Relaxed structures: AuAl

In AuAl, every Au atom was replaced by Cu, Pd or Ag. Each began in the structure of AuAl, and the atoms and the lattice relaxed within its symmetry.

AuAl (R-3m), relaxed in AM05 (VASP):
{"group": "R-3m", "cell": {"a": 3.052, "c": 12.209}, "sites": [["Al", "3a", 0, 0, 0], ["Au", "3b", 0, 0, 0.5]]}

AuAl (R-3m), relaxed in LDA (SIESTA):
{"group": "R-3m", "cell": {"a": 3.037, "c": 12.087}, "sites": [["Al", "3a", 0, 0, 0], ["Au", "3b", 0, 0, 0.5]]}

CuAl (R-3m), relaxed in AM05 (VASP):
{"group": "R-3m", "cell": {"a": 2.744, "c": 12.235}, "sites": [["Al", "3a", 0, 0, 0], ["Cu", "3b", 0, 0, 0.5]]}

PdAl (R-3m), relaxed in r2SCAN (our DFT code):
{"group": "R-3m", "cell": {"a": 2.887, "c": 12.151}, "sites": [["Al", "3a", 0, 0, 0], ["Pd", "3b", 0, 0, 0.5]]}

PdAl (R-3m), relaxed in PBEsol (our DFT code):
{"group": "R-3m", "cell": {"a": 2.881, "c": 12.092}, "sites": [["Al", "3a", 0, 0, 0], ["Pd", "3b", 0, 0, 0.5]]}

PdAl (R-3m), relaxed in AM05 (VASP):
{"group": "R-3m", "cell": {"a": 2.873, "c": 12.123}, "sites": [["Al", "3a", 0, 0, 0], ["Pd", "3b", 0, 0, 0.5]]}

AgAl (R-3m), relaxed in AM05 (VASP):
{"group": "R-3m", "cell": {"a": 2.909, "c": 13.214}, "sites": [["Ag", "3b", 0, 0, 0.5], ["Al", "3a", 0, 0, 0]]}

AgAl (R-3m), relaxed in LDA (SIESTA):
{"group": "R-3m", "cell": {"a": 2.882, "c": 13.043}, "sites": [["Ag", "3b", 0, 0, 0.5], ["Al", "3a", 0, 0, 0]]}

PdAl (R-3m), held on the lattice of AuAl, relaxed in r2SCAN (our DFT code):
{"group": "R-3m", "cell": {"a": 3.098, "c": 12.122}, "sites": [["Al", "3a", 0, 0, 0], ["Pd", "3b", 0, 0, 0.5]]}

PdAl (R-3m), held on the lattice of AuAl, relaxed in PBEsol (our DFT code):
{"group": "R-3m", "cell": {"a": 3.081, "c": 12.099}, "sites": [["Al", "3a", 0, 0, 0], ["Pd", "3b", 0, 0, 0.5]]}

PdAl (R-3m), held on the lattice of AuAl, relaxed in AM05 (VASP):
{"group": "R-3m", "cell": {"a": 3.052, "c": 12.209}, "sites": [["Al", "3a", 0, 0, 0], ["Pd", "3b", 0, 0, 0.5]]}
